Crystal record: SnCSi2O8 (Immm)

This crystal was derived from GeSiO4 (Cmmm; itself made from SiO2 by substitution) by replacing 50% of the Ge by Sn in an ordered pattern, then replacing Ge by C.

We optimised the atoms and lattice with plane-wave PBEsol in VASP, keeping the symmetry. We then ran mBJ (VASP) on the result. For comparison we relaxed it with the machine-learned potential MACE-MPA-0.

Computing times, on virtual CPUs of a shared server
Method | k-points | One run
PBEsol (VASP) | 6×6×6 | 2.8 min on 1 CPU
mBJ (VASP) | 6×6×6 | 7.7 min on 1 CPU
MACE-MPA-0 | n/a | under 1 s on 1 CPU
One run is the wall time to compute the 12-atom cell from scratch, at fixed geometry with those k-points, plus any analysis of its bands, orbitals and charges, which differs between methods.

A machine-learned potential finds that this structure, once disturbed, distorts and gains at least 457 meV per atom. The formation energy's elemental references include diamond-cubic C. In PBEsol, the valence edge lies off the points of symmetry and was only roughly located, which at times puts the hole mass 10% or more off.

Property | PBEsol | mBJ | MACE-MPA-0
Band gap (eV) | 2.65 | 3.84 | n/a
Formation energy (eV/atom) | −1.558 | n/a | −1.513
Volume per atom (Å³) | 8.87 | n/a | 9.22
Harmonic-mean electron mass (m_e) | 0.370 | 0.442 | n/a
Harmonic-mean hole mass (m_e) | 1.68 | 2.03 | n/a
Long-wavelength refractive index | 2.19 | n/a | n/a
Highest TO phonon at Γ (cm⁻¹) | 953 | n/a | 931

In PBEsol the gap is indirect; the valence edge is mainly O p.

At 0 K, PBEsol finds it unstable, with imaginary vibration at the zone centre (down to 446i cm⁻¹).

Orthorhombic, Immm (No. 71), with a = 5.412 Å, b = 5.987 Å, c = 6.570 Å
O 8n (0.300, 0.316, 0), 4j (1/2, 0, 0.180), 4i (0, 0, 0.168)
Si 4e (0.257, 0, 0)
Sn 2d (0, 1/2, 0)
C 2c (0, 0, 1/2)

Si has 6 O at 1.77 to 1.91 Å; Sn has 6 O at 1.96 to 2.10 Å; C has 4 O at 1.54 Å.